Computed properties of Sc5CoSb3 (P63/mcm)

Sc5CoSb3 was derived from Sc5NiSb3 (P63/mcm; itself made from Zr5NiSb3 by substitution) by replacing Ni by Co.

PBE: plane-wave DFT (Quantum ESPRESSO), gave the structure
MACE-MPA-0: machine-learned potential, relaxed for itself
LDA: plane-wave DFT (VASP), at the PBE geometry

Computing times, on virtual CPUs of a shared server
Method | k-points | One run
PBE (Quantum ESPRESSO) | 4×4×5 | 16 min on 16 CPUs
LDA (VASP) | 4×4×5 | not given
MACE-MPA-0 | n/a | under 1 s on 1 CPU
One run is the wall time to compute the 18-atom cell from scratch, at fixed geometry with those k-points, plus any analysis of its bands, orbitals and charges, which differs between methods.

The density of states is a broadened average over interpolated bands, and can be 20% or more from the value at the Fermi level itself. The spins were started parallel, and another order may lie lower.

The crystal is hexagonal (P63/mcm). Its primitive cell in POSCAR format:
Sc5CoSb3
1.0
8.5993 0 0
-4.2997 7.4472 0
0 0 5.9506
Sc Co Sb
10 2 6
Direct
0.758 0.758 0.75
0.242 0 0.75
0 0.242 0.75
0.242 0.242 0.25
0.758 0 0.25
0 0.758 0.25
0.6667 0.3333 0
0.3333 0.6667 0
0.3333 0.6667 0.5
0.6667 0.3333 0.5
0 0 0
0 0 0.5
0.3952 0.3952 0.75
0.6048 0 0.75
0 0.6048 0.75
0.6048 0.6048 0.25
0.3952 0 0.25
0 0.3952 0.25

Formation energy (eV/atom): PBE gives −0.745, MACE-MPA-0 gives −0.744
Spin moment per atom (μB): PBE gives 0.09, LDA gives 0.00
Volume per atom (Å³): PBE gives 21.17, MACE-MPA-0 gives 21.29
Bulk modulus (GPa): MACE-MPA-0 gives 68
Density of states within 0.4 eV of E_F (states/eV per atom): PBE gives 0.84, LDA gives 0.89

It has no band gap in PBE, and the states at the Fermi level are mainly Sc d. In VASP, PBE converged to another spin state.

At 0 K, MACE-MPA-0 finds no imaginary vibration in a supercell of 36 atoms.